Relaxed structures: Cu3NbSe3Te

One point defect at a time was put into Cu3NbSe3Te: Se vacancy; Te vacancy; Se-on-Te antisite. The perfect cell has 32 atoms. Its lattice was held, and the atoms relaxed.

A neutral Se vacancy in Cu3NbSe3Te (R3m), 32-atom cell, relaxed in r2SCAN (VASP):
31
Lattice="0 0 9.7693 -8.1894 4.7281 -3.2564 -8.1894 -4.7281 3.2564" pbc="T T T"
Nb -8.187 4.727 -1.645
Cu -8.17 2.342 -0.032
Se -14.381 1.127 0.766
Se -10.179 1.176 0.825
Se -1.995 1.152 0.804
Se -6.179 1.194 0.853
Te -8.171 4.717 1.012
Nb -8.181 0.04 1.653
Cu -14.302 1.176 3.224
Cu -2.039 1.177 3.233
Cu -8.178 -2.347 3.281
Cu -10.273 1.174 3.283
Cu -6.088 1.324 3.29
Se -12.312 0.026 4.11
Se -4.098 0.069 4.065
Se -10.322 3.493 4.096
Te -8.142 0.076 4.301
Nb -12.314 2.336 4.91
Nb -3.986 2.301 4.937
Cu -6.147 3.549 6.415
Cu -12.38 -0.118 6.546
Cu -4.121 -0.053 6.537
Cu -10.246 3.528 6.538
Se -10.299 -1.213 7.322
Se -6.108 -1.229 7.338
Se -8.166 2.434 7.279
Te -4.113 2.375 7.541
Te -12.326 2.285 7.557
Cu -10.204 -1.132 9.794
Cu -6.153 -1.146 9.796
Se -8.186 -2.263 10.609

A neutral Se vacancy in Cu3NbSe3Te (R3m), 32-atom cell, relaxed in PBEsol (GPAW):
31
Lattice="0 0 9.6249 -8.0915 4.6717 -3.2083 -8.0915 -4.6717 3.2083" pbc="T T T"
Nb -8.081 4.666 -1.638
Cu -8.063 2.314 -0.043
Se -14.179 1.113 0.722
Se -1.986 1.147 0.769
Se -10.072 1.179 0.805
Se -6.074 1.211 0.845
Te -8.073 4.661 1.011
Nb -8.071 0.052 1.635
Cu -8.068 -2.303 3.244
Cu -10.154 1.139 3.248
Cu -14.127 1.154 3.166
Cu -2.016 1.164 3.182
Cu -6.017 1.426 3.274
Se -4.057 0.049 3.992
Se -10.185 3.449 4.028
Se -12.177 -0.017 4.053
Te -8.024 0.094 4.273
Nb -12.172 2.293 4.844
Nb -3.941 2.275 4.869
Cu -6.061 3.5 6.227
Cu -4.075 -0.052 6.447
Cu -12.335 -0.173 6.483
Cu -10.131 3.467 6.452
Se -8.053 2.379 7.139
Se -10.163 -1.183 7.2
Se -6.057 -1.21 7.222
Te -12.185 2.231 7.481
Te -4.067 2.348 7.466
Cu -10.084 -1.117 9.656
Cu -6.063 -1.119 9.665
Se -8.079 -2.247 10.444

A neutral Te vacancy in Cu3NbSe3Te (R3m), 32-atom cell, relaxed in r2SCAN (VASP):
{"group": "R3m", "cell": {"a": 16.379, "c": 9.769}, "sites": [["Cu", "9b", 0.0838, 0.1675, 0.0016], ["Cu", "9b", 0.1678, 0.0839, 0.6677], ["Cu", "18c", 0.0028, 0.2532, 0.3319], ["Nb", "3a", 0, 0, 0.8464], ["Nb", "9b", 0.1678, 0.3357, 0.164], ["Se", "9b", 0.0868, 0.1737, 0.2503], ["Se", "9b", 0.1624, 0.0812, 0.9153], ["Se", "18c", 0.0883, 0.4185, 0.2489], ["Te", "9b", 0.167, 0.334, 0.8928]]}

A neutral Te vacancy in Cu3NbSe3Te (R3m), 32-atom cell, relaxed in PBEsol (GPAW):
{"group": "R3m", "cell": {"a": 16.183, "c": 9.625}, "sites": [["Cu", "9b", 0.0842, 0.1683, 0.0008], ["Cu", "9b", 0.1608, 0.0804, 0.6643], ["Cu", "18c", 0.0033, 0.2544, 0.332], ["Nb", "3a", 0, 0, 0.8467], ["Nb", "9b", 0.1685, 0.337, 0.1645], ["Se", "9b", 0.0866, 0.1732, 0.2513], ["Se", "9b", 0.164, 0.082, 0.9168], ["Se", "18c", 0.0884, 0.421, 0.2508], ["Te", "9b", 0.1674, 0.3348, 0.8899]]}

A neutral Se-on-Te antisite in Cu3NbSe3Te (R3m), 32-atom cell, relaxed in r2SCAN (VASP):
{"group": "R3m", "cell": {"a": 16.379, "c": 9.769}, "sites": [["Cu", "9b", 0.0827, 0.1654, 0.9995], ["Cu", "9b", 0.1651, 0.0825, 0.6634], ["Cu", "18c", 0.0021, 0.2517, 0.3325], ["Nb", "3a", 0, 0, 0.8316], ["Nb", "9b", 0.1672, 0.3344, 0.1652], ["Se", "3a", 0, 0, 0.5814], ["Se", "9b", 0.086, 0.172, 0.2497], ["Se", "9b", 0.1622, 0.0811, 0.9152], ["Se", "18c", 0.0865, 0.416, 0.2491], ["Te", "9b", 0.1668, 0.3336, 0.8939]]}

A neutral Se-on-Te antisite in Cu3NbSe3Te (R3m), 32-atom cell, relaxed in PBEsol (GPAW):
{"group": "R3m", "cell": {"a": 16.183, "c": 9.625}, "sites": [["Cu", "9b", 0.0828, 0.1657, 0.9991], ["Cu", "9b", 0.1649, 0.0825, 0.6634], ["Cu", "18c", 0.0019, 0.2518, 0.332], ["Nb", "3a", 0, 0, 0.8321], ["Nb", "9b", 0.1673, 0.3345, 0.1652], ["Se", "3a", 0, 0, 0.5784], ["Se", "9b", 0.0852, 0.1705, 0.2509], ["Se", "9b", 0.1641, 0.082, 0.9168], ["Se", "18c", 0.0855, 0.4169, 0.2505], ["Te", "9b", 0.1668, 0.3337, 0.8904]]}
